VTa2NbSe8 (Pmmm)

This crystal was built from VTa2NbO8 (Pmmm; itself made from NbO2 by substitution) by replacing O by Se.

Structure relaxed by PBEsol in the program Quantum ESPRESSO. Also run on that structure: local-orbital PBE+U (GPAW; U = 3.25 eV on V 3d) and r2SCAN (VASP).

Computing times, on virtual CPUs of a shared server
Method | k-points | One run
PBEsol (Quantum ESPRESSO) | 9×4×4 | 4.6 min on 16 CPUs
PBE+U (GPAW) | 9×4×4 | not given
r2SCAN (VASP) | 9×4×4 | not given
One run is the wall time to compute the 12-atom cell from scratch, at fixed geometry with those k-points, plus any analysis of its bands, orbitals and charges, which differs between methods.

A machine-learned potential finds that this structure, once disturbed, distorts and gains at least 25 meV per atom. The density of states is a broadened average over interpolated bands, and can be 20% or more from the value at the Fermi level itself. The spins were started parallel, and another order may lie lower.

Formation energy (eV/atom): PBEsol gives −0.606
Spin moment per atom (μB): PBEsol gives 0.09, PBE+U gives 0.18, r2SCAN gives 0.18
Volume per atom (Å³): PBEsol gives 22.04
Density of states within 0.4 eV of E_F (states/eV per atom): PBEsol gives 0.62, PBE+U gives 0.45, r2SCAN gives 0.50

It has no band gap in PBEsol, and the states at the Fermi level are mainly Se p, V d and Ta d.

The crystal is orthorhombic (Pmmm). Its primitive cell in JSON:
{"lattice_angstrom": [[3.4061, 0.0, 0.0], [0.0, 8.7841, 0.0], [0.0, 0.0, 8.84]], "species": ["Se", "Se", "Se", "Se", "Se", "Se", "Se", "Se", "V", "Nb", "Ta", "Ta"], "fractional": [[0.0, 0.0, 0.2916], [0.5, 0.2994, 0.5], [0.0, 0.0, 0.7084], [0.5, 0.7006, 0.5], [0.0, 0.5, 0.7886], [0.5, 0.79, 0.0], [0.0, 0.5, 0.2114], [0.5, 0.21, 0.0], [0.0, 0.5, 0.5], [0.0, 0.0, 0.0], [0.5, 0.0, 0.5], [0.5, 0.5, 0.0]]}